Relaxed structures: Ir2Rh3Pt2

In Ir2Rh3Pt2, every Ir atom was replaced by Fe or Co. Each began in the structure of Ir2Rh3Pt2, and the atoms and the lattice relaxed within its symmetry.

Fe2Rh3Pt2 (C2/m), spin-polarized, not the ground state, relaxed in PBEsol:
{"group": "C2/m", "cell": {"a": 8.408, "b": 3.792, "c": 6.001, "beta": 98.97}, "sites": [["Fe", "4i", 0.2108, 0.5, 0.1483], ["Pt", "4i", 0.0776, 0.5, 0.727], ["Rh", "2a", 0, 0, 0], ["Rh", "4i", 0.1437, 0, 0.4292]]}

Fe2Rh3Pt2 (C2/m), spin-polarized, not the ground state, relaxed in HSE06:
{"group": "C2/m", "cell": {"a": 8.427, "b": 3.893, "c": 6.151, "beta": 101.0}, "sites": [["Fe", "4i", 0.2038, 0.5, 0.1551], ["Pt", "4i", 0.0861, 0.5, 0.7277], ["Rh", "2a", 0, 0, 0], ["Rh", "4i", 0.1376, 0, 0.4324]]}

Co2Rh3Pt2 (C2/m), spin-polarized, relaxed in PBEsol:
{"group": "C2/m", "cell": {"a": 8.372, "b": 3.763, "c": 5.94, "beta": 98.39}, "sites": [["Co", "4i", 0.2159, 0.5, 0.1384], ["Pt", "4i", 0.0744, 0.5, 0.7254], ["Rh", "2a", 0, 0, 0], ["Rh", "4i", 0.1454, 0, 0.4289]]}

Co2Rh3Pt2 (C2/m), spin-polarized, relaxed in HSE06:
{"group": "C2/m", "cell": {"a": 8.595, "b": 3.821, "c": 6.038, "beta": 98.3}, "sites": [["Co", "4i", 0.2081, 0.5, 0.1429], ["Pt", "4i", 0.076, 0.5, 0.7194], ["Rh", "2a", 0, 0, 0], ["Rh", "4i", 0.1404, 0, 0.4294]]}

Fe2Rh3Pt2 (C2/m), held on the lattice of Ir2Rh3Pt2, spin-polarized, relaxed in r2SCAN:
{"group": "C2/m", "cell": {"a": 8.619, "b": 3.85, "c": 6.088, "beta": 98.24}, "sites": [["Fe", "4i", 0.208, 0.5, 0.1514], ["Pt", "4i", 0.0807, 0.5, 0.7268], ["Rh", "2a", 0, 0, 0], ["Rh", "4i", 0.1416, 0, 0.4284]]}

Fe2Rh3Pt2 (C2/m), held on the lattice of Ir2Rh3Pt2, spin-polarized, relaxed in PBEsol:
{"group": "C2/m", "cell": {"a": 8.576, "b": 3.831, "c": 6.059, "beta": 98.2}, "sites": [["Fe", "4i", 0.21, 0.5, 0.1495], ["Pt", "4i", 0.0778, 0.5, 0.7266], ["Rh", "2a", 0, 0, 0], ["Rh", "4i", 0.1434, 0, 0.4279]]}

Fe2Rh3Pt2 (C2/m), held on the lattice of Ir2Rh3Pt2, spin-polarized, relaxed in HSE06:
{"group": "C2/m", "cell": {"a": 8.59, "b": 3.827, "c": 6.054, "beta": 98.27}, "sites": [["Fe", "4i", 0.2057, 0.5, 0.1542], ["Pt", "4i", 0.0824, 0.5, 0.7256], ["Rh", "2a", 0, 0, 0], ["Rh", "4i", 0.1391, 0, 0.4278]]}
